TiW4Se10 (P-3m1)

TiW4Se10 was built from HfSn4Se10 (P-3m1; itself made from SnSe2 by substitution) by replacing Sn by W, then replacing Hf by Ti.

How was it computed?
Structure relaxed by r2SCAN+rVV10 in the program VASP. Also run on that structure: the hybrid HSE06 (VASP). Relaxed separately: rev-vdW-DF2 (VASP).

Computing times, on virtual CPUs of a shared Intel Xeon server
Method | k-points | One run
r2SCAN+rVV10 (VASP) | 11×11×1 | 3.5 min on 6 CPUs
rev-vdW-DF2 (VASP) | 11×11×1 | 1.9 min on 6 CPUs
MGGAC (VASP) | 11×11×1 | 6 min on 2 CPUs
HSE06 (VASP) | 10×10×1 | 26 min on 16 CPUs
One run is the wall time to compute the 15-atom cell from scratch, at fixed geometry with those k-points, plus any analysis of its bands, orbitals and charges, which differs between methods. HSE06 (VASP) takes its exact exchange from every second k-point along each axis.

A machine-learned potential finds that this structure, once disturbed, distorts and gains at least 133 meV per atom. HSE06 tends to make a metal's bands too wide and its moments too large, so a GGA is often nearer to measurement. The density of states is a broadened average over interpolated bands, and can be 20% or more from the value at the Fermi level itself. The k-mesh alone can make changes of about 3% in the density of states, so its trend here is hardly resolved.

Where are the atoms?
The crystal is trigonal (P-3m1). Its primitive cell in POSCAR format:
TiW4Se10
1.0
2.9254 1.689 0
-2.9254 1.689 0
0 0 31.8284
Se W Ti
10 4 1
Direct
0.6667 0.3333 0.1464
0.3333 0.6667 0.0501
0.6667 0.3333 0.3477
0.3333 0.6667 0.2498
0.6667 0.3333 0.5488
0.3333 0.6667 0.4512
0.6667 0.3333 0.7502
0.3333 0.6667 0.6523
0.6667 0.3333 0.9499
0.3333 0.6667 0.8536
0 0 0.1981
0 0 0.3994
0 0 0.6006
0 0 0.8019
0 0 0

What does the calculation predict?
Method | Formation energy (eV/atom) | Volume per atom (Å³) | Density of states within 0.4 eV of E_F (states/eV per atom)
r2SCAN+rVV10 | −0.510 | 20.97 | 0.43
HSE06 | n/a | n/a | 0.31
rev-vdW-DF2 | −0.459 | 20.64 | 0.45

It has no band gap in r2SCAN+rVV10, and the states at the Fermi level are mainly W d and Se p. It has none in HSE06 either. The tight-binding model GFN1-xTB disagrees on the volume per atom, giving 17.98 Å³.